Computed properties of Hf2Au3Cu (P4mm)

The starting structure is a calculated one from the Open Quantum Materials Database.

How was it computed?
Our DFT code relaxed the cell in r2SCAN, with our DFT code's soft PAW datasets, plane waves to 500 eV, Gaussian smearing of 0.1 eV. That geometry also served for the hybrid HSE06 (our DFT code). A copy was also relaxed with PBEsol (our DFT code) and the machine-learned potential PET-MAD-S 1.6.

Computing times, on virtual CPUs of a shared AMD EPYC server
Method | k-points | One run
r2SCAN (our DFT code) | 11×11×5 | 1.7 min on 1 CPU
r2SCAN (VASP) | 11×11×5 | not given
PBEsol (our DFT code) | 11×11×5 | 60 s on 1 CPU
r2SCAN+rVV10 (our DFT code) | 11×11×5 | 50 s on 1 CPU
HSE06 (our DFT code) | 10×10×5 | 76 s on 8 CPUs
HISS (our DFT code) | 10×10×5 | 73 s on 8 CPUs
PET-MAD-S 1.6 | n/a | under 1 s on 1 CPU
One run is the wall time to compute the 6-atom cell from scratch, at fixed geometry with those k-points, plus any analysis of its bands, orbitals and charges, which differs between methods.

HSE06 tends to make a metal's bands too wide and its moments too large, so a GGA is often nearer to measurement. The density of states is a broadened average over interpolated bands, and can be 20% or more from the value at the Fermi level itself.

What does the calculation predict?
Formation energy (eV/atom): r2SCAN gives −0.476, PBEsol gives −0.491, PET-MAD-S 1.6 gives −0.464
Volume per atom (Å³): r2SCAN gives 17.57, PBEsol gives 17.21, PET-MAD-S 1.6 gives 17.66
Bulk modulus (GPa): PBEsol gives 169, PET-MAD-S 1.6 gives 146
Density of states at E_F (states/eV per atom): r2SCAN gives 0.47, HSE06 gives 0.34, PBEsol gives 0.48
Shear modulus (GPa): PBEsol gives 39, PET-MAD-S 1.6 gives 31
Highest phonon at Γ (cm⁻¹): PBEsol gives 172, PET-MAD-S 1.6 gives 171

It has no band gap in r2SCAN. It has none in HSE06 or HISS either.

What is known of its stability?
At 0 K, PBEsol finds no imaginary vibration at the zone centre.

Where are the atoms?
The crystal is tetragonal, P4mm (No. 99), with a = 3.494 Å, c = 8.634 Å. Its sites are Cu 1a (0, 0, 0.326); Hf 1a (0, 0, 0.000), 1b (1/2, 1/2, 0.492); Au 1a (0, 0, 0.655), 1b (1/2, 1/2, 0.176), 1b (1/2, 1/2, 0.831).